Relaxed structures: Cs2AgBiBr6

In Cs2AgBiBr6, every Bi atom was replaced by Y, In or Sb. Each began in the structure of Cs2AgBiBr6, and the atoms and the lattice relaxed within its symmetry.

Cs2AgSbBr6 (P4/mmm), unstable to distortion according to a learned potential, relaxed in PBEsol (VASP):
{"group": "P4/mmm", "cell": {"a": 5.524, "c": 11.315}, "sites": [["Ag", "1d", 0.5, 0.5, 0.5], ["Br", "2e", 0, 0.5, 0.5], ["Br", "2f", 0, 0.5, 0], ["Br", "2h", 0.5, 0.5, 0.244], ["Cs", "2g", 0, 0, 0.287], ["Sb", "1c", 0.5, 0.5, 0]]}

Cs2AgInBr6 (P4/mmm), held on the lattice of Cs2AgBiBr6, relaxed in PBEsol (VASP):
{"group": "P4/mmm", "cell": {"a": 5.616, "c": 11.432}, "sites": [["Ag", "1d", 0.5, 0.5, 0.5], ["Br", "2e", 0, 0.5, 0.5], ["Br", "2f", 0, 0.5, 0], ["Br", "2h", 0.5, 0.5, 0.2304], ["Cs", "2g", 0, 0, 0.2798], ["In", "1c", 0.5, 0.5, 0]]}
